Relaxed structures: SiO2

Biaxial strain was applied to SiO2 in the (0001) plane. Positive strain is tensile. The atoms and the rest of the lattice relaxed, so that the only stress is the imposed one.

SiO2 (P6422), unstable to distortion according to a learned potential, relaxed in PBE (VASP):
{"group": "P6_422", "cell": {"a": 5.107, "c": 5.588}, "sites": [["O", "6j", 0.2083, 0.4165, 0.5], ["Si", "3c", 0, 0.5, "1/3"]]}

SiO2 (P6422), +1.5% biaxial strain in the (0001) plane, relaxed in PBE (VASP):
{"group": "P6_422", "cell": {"a": 5.184, "c": 5.487}, "sites": [["O", "6j", 0.2095, 0.419, 0.5], ["Si", "3c", 0, 0.5, "1/3"]]}

SiO2 (P6422), +1.5% biaxial strain in the (0001) plane, relaxed in PBEsol (Quantum ESPRESSO):
{"group": "P6_422", "cell": {"a": 5.157, "c": 5.459}, "sites": [["O", "6j", 0.2089, 0.4178, 0.5], ["Si", "3c", 0, 0.5, "1/3"]]}

SiO2 (P6422), +3% biaxial strain in the (0001) plane, relaxed in PBE (VASP):
{"group": "P6_422", "cell": {"a": 5.261, "c": 5.382}, "sites": [["O", "6j", 0.2105, 0.421, 0.5], ["Si", "3c", 0, 0.5, "1/3"]]}

SiO2 (P6422), +3% biaxial strain in the (0001) plane, relaxed in PBEsol (Quantum ESPRESSO):
{"group": "P6_422", "cell": {"a": 5.233, "c": 5.354}, "sites": [["O", "6j", 0.21, 0.42, 0.5], ["Si", "3c", 0, 0.5, "1/3"]]}

SiO2 (P6422), +4.5% biaxial strain in the (0001) plane, relaxed in PBE (VASP):
{"group": "P6_422", "cell": {"a": 5.337, "c": 5.276}, "sites": [["O", "6j", 0.2114, 0.4227, 0.5], ["Si", "3c", 0, 0.5, "1/3"]]}

SiO2 (P6422), +4.5% biaxial strain in the (0001) plane, relaxed in PBEsol (Quantum ESPRESSO):
{"group": "P6_422", "cell": {"a": 5.309, "c": 5.245}, "sites": [["O", "6j", 0.2109, 0.4218, 0.5], ["Si", "3c", 0, 0.5, "1/3"]]}

SiO2 (P6422), +4.5% biaxial strain in the (0001) plane, other dimensions held, relaxed in PBE (VASP):
{"group": "P6_422", "cell": {"a": 5.337, "c": 5.588}, "sites": [["O", "6j", 0.2148, 0.4297, 0.5], ["Si", "3c", 0, 0.5, "1/3"]]}

SiO2 (P6422), +4.5% biaxial strain in the (0001) plane, other dimensions held, relaxed in PBEsol (Quantum ESPRESSO):
{"group": "P6_422", "cell": {"a": 5.309, "c": 5.561}, "sites": [["O", "6j", 0.2146, 0.4292, 0.5], ["Si", "3c", 0, 0.5, "1/3"]]}
